Crystal record: In2Ga3N3Sb2 (R3m)

In2Ga3N3Sb2 was built from In2Ga3P3Sb2 (R3m; itself made from GaP by substitution) by replacing P by N.

We optimised the atoms and lattice with plane-wave r2SCAN, keeping the symmetry. For comparison we relaxed it with the hybrid HSE06, PBEsol and the machine-learned potential MACE-MPA-0.

Computing times, on virtual CPUs of a shared AMD EPYC server
Method | k-points | One run
r2SCAN | 9×9×9 | 3 min on 1 CPU
PBEsol | 9×9×9 | 1.7 min on 1 CPU
r2SCAN+SOC | 9×9×9 | 2.5 min on 4 CPUs
HSE06 | 9×9×9 | 98 s on 16 CPUs
MACE-MPA-0 | n/a | under 1 s on 1 CPU
One run is the wall time to compute the 10-atom cell from scratch, at fixed geometry with those k-points, plus any analysis of its bands, orbitals and charges, which differs between methods.

An atom moved by 1.6 Å as the cell relaxed, so its bonds may not be those that it was built with. The cell's proportions changed by 47% as it relaxed. A machine-learned potential finds that this structure, once disturbed, distorts and gains at least 54 meV per atom. HSE06 tends to make a metal's bands too wide and its moments too large, so a GGA is often nearer to measurement. The density of states is a broadened average over interpolated bands, and can be 20% or more from the value at the Fermi level itself.

Property | r2SCAN | HSE06 | PBEsol | MACE-MPA-0
Formation energy (eV/atom) | −0.085 | −0.020 | −0.071 | −0.044
Volume per atom (Å³) | 18.69 | 18.61 | 18.02 | 18.81
Density of states at E_F (states/eV per atom) | 0.15 | 0.13 | 0.21 | n/a
Highest phonon at Γ (cm⁻¹) | 708 | n/a | n/a | 611

It has no band gap in r2SCAN. It has none in HSE06 either. With 12×12×12 k-points in place of 9×9×9, r2SCAN gives a density of states at E_F of 0.24 states/eV per atom.

At 0 K, r2SCAN finds a vibration that is very soft or unstable.

Trigonal, R3m (No. 160, hexagonal axes), with a = 3.259 Å, c = 60.978 Å
N 3a (0, 0, 0.8706), 3a (0, 0, 0.2455), 3a (0, 0, 0.6291)
Ga 3a (0, 0, 0.9732), 3a (0, 0, 0.8381), 3a (0, 0, 0.2141)
In 3a (0, 0, 0.4093), 3a (0, 0, 0.5936)
Sb 3a (0, 0, 0.0174), 3a (0, 0, 0.4591)